Relaxed structures: AlGa2P3O12

A uniaxial stress strained AlGa2P3O12 along [010]. Positive strain is tensile. Indices refer to the conventional cell of the ordered crystal (C2). On the hexagonal axes of the simpler crystal in which Al and Ga aren't told apart, [010] is of the type <11-20>. The atoms and the rest of the lattice relaxed, so that the only stress is the imposed one.

AlGa2P3O12 (C2), +1% uniaxial strain along [010], relaxed in PBE (VASP):
{"group": "C2", "cell": {"a": 8.702, "b": 5.073, "c": 11.186, "beta": 90.54}, "sites": [["Al", "2a", 0, 0.4645, 0], ["Ga", "4c", 0.2325, 0.767, 0.6667], ["O", "4c", 0.0492, 0.6388, 0.6068], ["O", "4c", 0.0843, 0.6576, 0.1133], ["O", "4c", 0.1331, 0.2823, 0.4599], ["O", "4c", 0.1421, 0.2728, 0.9325], ["O", "4c", 0.2007, 0.0506, 0.2107], ["O", "4c", 0.205, 0.099, 0.7287], ["P", "2b", 0, 0.4629, 0.5], ["P", "4c", 0.235, 0.7682, 0.1658]]}

AlGa2P3O12 (C2), +2% uniaxial strain along [010], relaxed in PBE (VASP):
{"group": "C2", "cell": {"a": 8.686, "b": 5.123, "c": 11.163, "beta": 90.4}, "sites": [["Al", "2b", 0, 0.467, 0.5], ["Ga", "4c", 0.2322, 0.7664, 0.167], ["O", "4c", 0.0485, 0.6395, 0.1072], ["O", "4c", 0.0839, 0.6585, 0.6135], ["O", "4c", 0.1338, 0.2867, 0.9603], ["O", "4c", 0.1425, 0.2765, 0.4327], ["O", "4c", 0.1999, 0.0447, 0.7135], ["O", "4c", 0.2041, 0.0944, 0.2302], ["P", "2a", 0, 0.4653, 0], ["P", "4c", 0.2349, 0.7671, 0.6663]]}

AlGa2P3O12 (C2), +3% uniaxial strain along [010], relaxed in PBE (VASP):
{"group": "C2", "cell": {"a": 8.673, "b": 5.173, "c": 11.138, "beta": 90.26}, "sites": [["Al", "2a", 0, 0.4695, 0], ["Ga", "4c", 0.2318, 0.7658, 0.6673], ["O", "4c", 0.0479, 0.6402, 0.6075], ["O", "4c", 0.0837, 0.6596, 0.1136], ["O", "4c", 0.1344, 0.2909, 0.4607], ["O", "4c", 0.1426, 0.28, 0.9327], ["O", "4c", 0.1993, 0.039, 0.2162], ["O", "4c", 0.2034, 0.0899, 0.7316], ["P", "2b", 0, 0.4676, 0.5], ["P", "4c", 0.2349, 0.766, 0.1668]]}

AlGa2P3O12 (C2), +3% uniaxial strain along [010], other dimensions held, relaxed in PBE (VASP):
{"group": "C2", "cell": {"a": 8.717, "b": 5.173, "c": 11.207, "beta": 90.65}, "sites": [["Al", "2a", 0, 0.4696, 0], ["Ga", "4c", 0.2336, 0.7656, 0.6671], ["O", "4c", 0.0508, 0.6403, 0.6062], ["O", "4c", 0.0874, 0.6601, 0.1112], ["O", "4c", 0.1324, 0.2906, 0.459], ["O", "4c", 0.1392, 0.2806, 0.93], ["O", "4c", 0.2004, 0.0388, 0.2157], ["O", "4c", 0.2042, 0.0892, 0.7314], ["P", "2b", 0, 0.4676, 0.5], ["P", "4c", 0.2368, 0.7661, 0.1668]]}
